Relaxed structures: KCdSbCl6

One point defect at a time was put into KCdSbCl6: K interstitial; Sb interstitial; H interstitial. The perfect cell has 27 atoms. Its lattice was held, and the atoms relaxed.

KCdSbCl6 (P312), relaxed in HSE06:
{"group": "P312", "cell": {"a": 6.915, "c": 6.919}, "sites": [["Cd", "1d", "1/3", "2/3", 0.5], ["Cl", "6l", 0.0019, 0.3699, 0.2828], ["K", "1a", 0, 0, 0], ["Sb", "1f", "2/3", "1/3", 0.5]]}

A neutral K interstitial in KCdSbCl6 (P312), 27-atom cell, spin-polarized, relaxed in HSE06:
{"group": "R3", "cell": {"a": 11.977, "c": 20.758}, "sites": [["Cd", "9b", 0.0082, 0.6748, 0.4988], ["Cl", "9b", 0.0569, 0.8601, 0.9218], ["Cl", "9b", 0.0857, 0.5488, 0.8929], ["Cl", "9b", 0.1041, 0.2132, 0.5618], ["Cl", "9b", 0.1937, 0.7232, 0.0756], ["Cl", "9b", 0.2023, 0.7821, 0.771], ["Cl", "9b", 0.2128, 0.1029, 0.7694], ["K", "3a", 0, 0, 0.6654], ["K", "9b", 0.001, 0.3476, 0.6657], ["Sb", "3a", 0, 0, 0.1672], ["Sb", "3a", 0, 0, 0.479], ["Sb", "3a", 0, 0, 0.8517]]}

A neutral K interstitial in KCdSbCl6 (P312), 27-atom cell, spin-polarized, relaxed in PBEsol:
{"group": "R3", "cell": {"a": 11.836, "c": 20.391}, "sites": [["Cd", "9b", 0.009, 0.6754, 0.4989], ["Cl", "9b", 0.0508, 0.8501, 0.9249], ["Cl", "9b", 0.084, 0.5456, 0.8921], ["Cl", "9b", 0.098, 0.2102, 0.5606], ["Cl", "9b", 0.1829, 0.7152, 0.0727], ["Cl", "9b", 0.2029, 0.7846, 0.7706], ["Cl", "9b", 0.2099, 0.0967, 0.7711], ["K", "3a", 0, 0, 0.6658], ["K", "9b", 0.0186, 0.3341, 0.9994], ["Sb", "3a", 0, 0, 0.1662], ["Sb", "3a", 0, 0, 0.4784], ["Sb", "3a", 0, 0, 0.8531]]}

A neutral K interstitial in KCdSbCl6 (P312), 27-atom cell, spin-polarized, relaxed in r2SCAN:
{"group": "R3", "cell": {"a": 11.923, "c": 20.37}, "sites": [["Cd", "9b", 0.0096, 0.6761, 0.8335], ["Cl", "9b", 0.0542, 0.8554, 0.26], ["Cl", "9b", 0.0836, 0.5467, 0.228], ["Cl", "9b", 0.1006, 0.2127, 0.8963], ["Cl", "9b", 0.1887, 0.7198, 0.4068], ["Cl", "9b", 0.2021, 0.7842, 0.1049], ["Cl", "9b", 0.2123, 0.0996, 0.1044], ["K", "3a", 0, 0, 0.0002], ["K", "9b", 0.0004, 0.3471, 0.0005], ["Sb", "3a", 0, 0, 0.1887], ["Sb", "3a", 0, 0, 0.5015], ["Sb", "3a", 0, 0, 0.8116]]}

A neutral Sb interstitial in KCdSbCl6 (P312), 27-atom cell, spin-polarized, relaxed in HSE06:
28
Lattice="6.9152 0 6.9192 -3.4576 5.9887 6.9192 -3.4576 -5.9887 6.9192" pbc="T T T"
Sb -0.886 -1.735 2.453
Cl 1.379 -1.817 4.829
Cl 4.446 -0.007 4.857
Cl 1.194 1.831 4.851
Cl -2.298 3.949 4.938
Cl -1.829 -3.512 5.187
Cl -2.609 0.159 5.248
K 0.046 -0.031 7.152
Cl -1.314 2.478 8.62
Cl 2.737 -0.038 8.946
Cl -1.363 -2.159 9.001
Cl -4.279 0.15 9.122
Cl 2.357 -3.642 9.186
Cd 0.065 4.063 10.205
Sb 3.447 2.062 10.39
Sb -0.027 -3.96 10.495
Sb -3.132 1.982 10.522
Cd -3.417 -1.948 10.654
Cd 3.315 -1.882 10.875
Cl 0.915 1.934 11.421
Cl 1.347 -2.28 12.378
Cl -2.48 -0.553 12.467
K 3.539 -5.599 13.567
K 0.122 0.232 13.976
Cl 1.92 3.403 14.185
Cl -1.168 -2.196 15.728
Cl -4.184 0.257 15.734
Cl 2.186 -3.718 15.943

A neutral Sb interstitial in KCdSbCl6 (P312), 27-atom cell, spin-polarized, relaxed in PBEsol:
28
Lattice="6.8335 0 6.7969 -3.4168 5.918 6.7969 -3.4168 -5.918 6.7969" pbc="T T T"
Sb -0.861 -1.757 2.355
Cl 1.321 -1.703 4.619
Cl 4.418 -0.088 4.748
Cl 1.223 1.894 4.932
Cl -2.319 3.908 4.942
Cl -1.695 -3.45 5.17
K 0.051 -0.065 7.021
Cl -1.322 2.478 8.312
Cl 2.729 -0.065 8.77
Cl -1.315 -2.047 8.949
Cl 2.339 -3.628 9.002
Cl -4.25 0.071 9.002
Cd 0.048 4.048 9.867
Sb 3.365 2.041 10.245
Sb 0.018 -3.904 10.34
Sb -3.035 1.916 10.322
Cd -3.395 -1.946 10.576
Cd 3.393 -1.885 10.642
Cl 0.797 1.894 11.123
Cl 4.174 0.183 12.027
Cl 1.444 -2.351 12.18
Cl -2.523 -0.434 12.327
K 3.434 -5.445 13.339
K 0.181 0.215 13.693
Cl 1.772 3.278 13.879
Cl -1.143 -2.164 15.357
Cl -4.204 0.288 15.4
Cl 2.22 -3.711 15.762

A neutral Sb interstitial in KCdSbCl6 (P312), 27-atom cell, spin-polarized, relaxed in r2SCAN:
28
Lattice="6.8836 0 6.7898 -3.4418 5.9614 6.7898 -3.4418 -5.9614 6.7898" pbc="T T T"
Cl 1.326 -1.722 4.582
Cl 4.445 -0.109 4.722
Cl 1.194 1.884 4.947
Cl -2.389 4.11 4.964
Cl -1.662 -3.535 5.061
Cl -2.526 0.123 5.204
K 0.11 -0.113 7.081
Cl -1.291 2.548 8.176
Cl 2.837 0.024 8.789
Sb -4.276 4.138 8.931
Cl 2.291 -3.58 8.967
Cl -1.382 -2.107 8.954
Cl -4.256 0.062 8.964
Cd 0.043 4.028 9.86
Sb -3.037 1.95 10.225
Sb 3.366 2.087 10.348
Sb -0.028 -3.936 10.356
Cd 3.439 -1.899 10.63
Cd -3.453 -1.916 10.667
Cl 0.662 1.757 11.005
Cl 1.594 -2.406 12.293
Cl -2.483 -0.433 12.383
K 3.323 -5.224 13.354
K 0.209 0.183 13.703
Cl 1.732 3.098 13.772
Cl -1.109 -2.222 15.395
Cl -4.238 0.358 15.418
Cl 2.146 -3.704 15.867

A neutral H interstitial in KCdSbCl6 (P312), 27-atom cell, spin-polarized, relaxed in HSE06:
28
Lattice="6.9152 0 6.9192 -3.4576 5.9887 6.9192 -3.4576 -5.9887 6.9192" pbc="T T T"
Cl -2.288 3.883 4.896
Cl -2.11 -3.44 5.005
Cl 0.711 2.161 5.755
K -3.367 -5.798 6.774
H 1.209 2.826 6.791
K -0.052 -0.605 7.078
Cl 2.706 0.02 8.744
Cl -1.332 2.069 8.774
Cl -4.479 -3.996 9.14
Cl -1.422 -2.303 9.156
Cd 0.08 3.913 10.095
Cd 3.416 -2.124 10.157
Cd -3.645 -1.787 10.341
Sb 3.507 1.952 10.28
Sb -3.43 2.083 10.287
Sb 0.034 -4.197 10.419
Cl 1.219 2.081 11.589
Cl 1.185 5.754 11.639
Cl -2.089 3.735 11.714
Cl 1.377 -2.32 11.799
Cl 4.238 0.166 11.805
Cl -2.632 -0.035 11.924
K 0.025 0.043 13.662
Cl -0.961 2.486 15.246
Cl -1.433 -2.238 15.298
Cl 2.474 0.012 15.622
Cl -4.488 -0.089 15.78
Cl 2.424 3.955 15.833

A neutral H interstitial in KCdSbCl6 (P312), 27-atom cell, spin-polarized, relaxed in PBEsol:
28
Lattice="6.8335 0 6.7969 -3.4168 5.918 6.7969 -3.4168 -5.918 6.7969" pbc="T T T"
Cl -2.325 3.753 4.941
Cl -2.057 -3.425 4.969
Cl 0.76 2.205 5.572
H 1.285 2.872 6.682
K -0.133 -0.513 6.89
Cl 2.662 0.016 8.497
Cl -1.297 2.012 8.554
Cl -4.372 -3.95 9.042
Cl -1.412 -2.138 9.077
Cd 0.005 3.87 9.832
Cd 3.399 -2.075 9.964
Sb 0.036 -4.141 10.127
Sb 3.443 1.933 10.067
Sb -3.391 2.03 10.181
Cd -3.569 -1.842 10.406
Cl 1.339 5.666 11.175
Cl 1.156 2.061 11.334
Cl -2.009 3.78 11.541
Cl 1.389 -2.373 11.602
Cl 4.106 0.081 11.601
Cl -2.637 0.039 11.884
K 0.13 0.036 13.411
K 3.373 -5.734 13.454
Cl -1.393 -2.249 14.925
Cl -0.933 2.41 14.975
Cl -4.434 -0.093 15.33
Cl 2.351 3.904 15.549
Cl 2.349 -0.023 15.588

A neutral H interstitial in KCdSbCl6 (P312), 27-atom cell, spin-polarized, relaxed in r2SCAN:
28
Lattice="6.8836 0 6.7898 -3.4418 5.9614 6.7898 -3.4418 -5.9614 6.7898" pbc="T T T"
Cl -2.03 -3.394 5
Cl -2.35 3.786 4.997
Cl 0.736 2.177 5.551
H 1.258 2.846 6.62
K -0.119 -0.567 6.877
Cl 2.678 0.037 8.517
Cl -1.316 1.995 8.527
Cl -4.39 -4.006 9.083
Cl -1.426 -2.131 9.085
Cd 0.027 3.884 9.769
Cd 3.435 -2.086 9.956
Sb 0.028 -4.186 10.102
Sb 3.476 1.96 10.098
Sb -3.409 2.059 10.157
Cd -3.617 -1.838 10.402
Cl 1.331 5.709 11.157
Cl 1.172 2.077 11.331
Cl -2.011 3.793 11.497
Cl 1.413 -2.416 11.603
Cl 4.127 0.126 11.63
Cl -2.656 0.045 11.887
K 3.379 -5.715 13.419
K 0.135 0.006 13.368
Cl -1.414 -2.247 14.878
Cl -0.878 2.429 14.936
Cl -4.5 -0.091 15.306
Cl 2.405 3.958 15.536
Cl 2.321 -0.039 15.572
